Monoclinic NiBi2 from first principles

The starting structure is that of Bi2Pd (P-1), with Pd replaced by Ni.

PBE: plane-wave DFT (Quantum ESPRESSO), gave the structure
SevenNet-0: machine-learned potential, relaxed for itself

Computing times, on virtual CPUs of a shared server
Method | k-points | One run
PBE (Quantum ESPRESSO) | 9×7×9 | 1.8 min on 16 CPUs
SevenNet-0 | n/a | under 1 s on 1 CPU
One run is the wall time to compute the 6-atom cell from scratch, at fixed geometry with those k-points, plus any analysis of its bands, orbitals and charges, which differs between methods.

The density of states is a broadened average over interpolated bands, and can be 20% or more from the value at the Fermi level itself. The properties listed below are for a state with no moment on Ni.

The crystal is monoclinic (C2/m). Its primitive cell in extended XYZ format, in Å:
6
Lattice="4.0985 -0.0053 0.0021 0.0073 5.5526 -0.1205 2.0478 1.3514 6.3785" pbc="T T T"
Ni 4.099 1.446 2.92
Ni 2.055 5.452 3.34
Bi 4.103 4.21 1.973
Bi 2.051 2.688 4.287
Bi 2.05 1.318 1.081
Bi 4.103 5.581 5.179

Property | Method and value
Formation energy (eV/atom) | PBE gives −0.034, SevenNet-0 gives −0.075
Volume per atom (Å³) | PBE gives 24.30, SevenNet-0 gives 23.94
Bulk modulus (GPa) | SevenNet-0 gives 50
Density of states at E_F (states/eV per atom) | PBE gives 0.48
Shear modulus (GPa) | SevenNet-0 gives 9
Debye temperature from elasticity (K) | SevenNet-0 gives 106
Highest phonon at Γ (cm⁻¹) | SevenNet-0 gives 178

It has no band gap in PBE, and the states at the Fermi level are mainly Bi p and Ni d.

At 0 K, PBE in the program VASP finds no imaginary vibration at the zone centre.